Relaxed structures: Hf2MnRh

A uniaxial stress strained Hf2MnRh along [110]. Positive strain is tensile. The atoms and the rest of the lattice relaxed, so that the only stress is the imposed one.

Hf2MnRh (P4/mmm), -1.6% uniaxial strain along [110], relaxed in r2SCAN:
{"group": "Cmmm", "cell": {"a": 4.441, "b": 4.546, "c": 6.411}, "sites": [["Hf", "4k", 0, 0, 0.2377], ["Mn", "2b", 0, 0.5, 0], ["Rh", "2c", 0, 0.5, 0.5]]}

Hf2MnRh (P4/mmm), -1.6% uniaxial strain along [110], relaxed in PBEsol:
{"group": "Cmmm", "cell": {"a": 4.406, "b": 4.51, "c": 6.37}, "sites": [["Hf", "4k", 0, 0, 0.2378], ["Mn", "2b", 0, 0.5, 0], ["Rh", "2c", 0, 0.5, 0.5]]}

Hf2MnRh (P4/mmm), -1.6% uniaxial strain along [110], relaxed in HSE06:
{"group": "Cmmm", "cell": {"a": 4.449, "b": 4.551, "c": 6.42}, "sites": [["Hf", "4k", 0, 0, 0.2372], ["Mn", "2b", 0, 0.5, 0], ["Rh", "2c", 0, 0.5, 0.5]]}

Hf2MnRh (P4/mmm), -0.8% uniaxial strain along [110], relaxed in r2SCAN:
{"group": "Cmmm", "cell": {"a": 4.477, "b": 4.529, "c": 6.4}, "sites": [["Hf", "4k", 0, 0, 0.2379], ["Mn", "2b", 0, 0.5, 0], ["Rh", "2c", 0, 0.5, 0.5]]}

Hf2MnRh (P4/mmm), -0.8% uniaxial strain along [110], relaxed in PBEsol:
{"group": "Cmmm", "cell": {"a": 4.442, "b": 4.493, "c": 6.358}, "sites": [["Hf", "4k", 0, 0, 0.238], ["Mn", "2b", 0, 0.5, 0], ["Rh", "2c", 0, 0.5, 0.5]]}

Hf2MnRh (P4/mmm), -0.8% uniaxial strain along [110], relaxed in HSE06:
{"group": "Cmmm", "cell": {"a": 4.485, "b": 4.536, "c": 6.411}, "sites": [["Hf", "4k", 0, 0, 0.2373], ["Mn", "2b", 0, 0.5, 0], ["Rh", "2c", 0, 0.5, 0.5]]}

Hf2MnRh (P4/mmm), +0.8% uniaxial strain along [110], relaxed in r2SCAN:
{"group": "Cmmm", "cell": {"a": 4.497, "b": 4.549, "c": 6.382}, "sites": [["Hf", "4k", 0, 0, 0.2382], ["Mn", "2b", 0, 0.5, 0], ["Rh", "2c", 0, 0.5, 0.5]]}

Hf2MnRh (P4/mmm), +0.8% uniaxial strain along [110], relaxed in PBEsol:
{"group": "Cmmm", "cell": {"a": 4.462, "b": 4.513, "c": 6.338}, "sites": [["Hf", "4k", 0, 0, 0.2383], ["Mn", "2b", 0, 0.5, 0], ["Rh", "2c", 0, 0.5, 0.5]]}

Hf2MnRh (P4/mmm), +0.8% uniaxial strain along [110], relaxed in HSE06:
{"group": "Cmmm", "cell": {"a": 4.507, "b": 4.557, "c": 6.394}, "sites": [["Hf", "4k", 0, 0, 0.2376], ["Mn", "2b", 0, 0.5, 0], ["Rh", "2c", 0, 0.5, 0.5]]}

Hf2MnRh (P4/mmm), +1.6% uniaxial strain along [110], relaxed in r2SCAN:
{"group": "Cmmm", "cell": {"a": 4.482, "b": 4.585, "c": 6.374}, "sites": [["Hf", "4k", 0, 0, 0.2383], ["Mn", "2b", 0, 0.5, 0], ["Rh", "2c", 0, 0.5, 0.5]]}

Hf2MnRh (P4/mmm), +1.6% uniaxial strain along [110], relaxed in PBEsol:
{"group": "Cmmm", "cell": {"a": 4.446, "b": 4.549, "c": 6.329}, "sites": [["Hf", "4k", 0, 0, 0.2385], ["Mn", "2b", 0, 0.5, 0], ["Rh", "2c", 0, 0.5, 0.5]]}

Hf2MnRh (P4/mmm), +1.6% uniaxial strain along [110], relaxed in HSE06:
{"group": "Cmmm", "cell": {"a": 4.493, "b": 4.594, "c": 6.387}, "sites": [["Hf", "4k", 0, 0, 0.2377], ["Mn", "2b", 0, 0.5, 0], ["Rh", "2c", 0, 0.5, 0.5]]}

Hf2MnRh (P4/mmm), +1.6% uniaxial strain along [110], other dimensions held, relaxed in r2SCAN:
{"group": "Cmmm", "cell": {"a": 4.513, "b": 4.585, "c": 6.391}, "sites": [["Hf", "4k", 0, 0, 0.2383], ["Mn", "2b", 0, 0.5, 0], ["Rh", "2c", 0, 0.5, 0.5]]}

Hf2MnRh (P4/mmm), +1.6% uniaxial strain along [110], other dimensions held, relaxed in PBEsol:
{"group": "Cmmm", "cell": {"a": 4.477, "b": 4.549, "c": 6.348}, "sites": [["Hf", "4k", 0, 0, 0.2385], ["Mn", "2b", 0, 0.5, 0], ["Rh", "2c", 0, 0.5, 0.5]]}

Hf2MnRh (P4/mmm), +1.6% uniaxial strain along [110], other dimensions held, relaxed in HSE06:
{"group": "Cmmm", "cell": {"a": 4.521, "b": 4.594, "c": 6.402}, "sites": [["Hf", "4k", 0, 0, 0.2378], ["Mn", "2b", 0, 0.5, 0], ["Rh", "2c", 0, 0.5, 0.5]]}
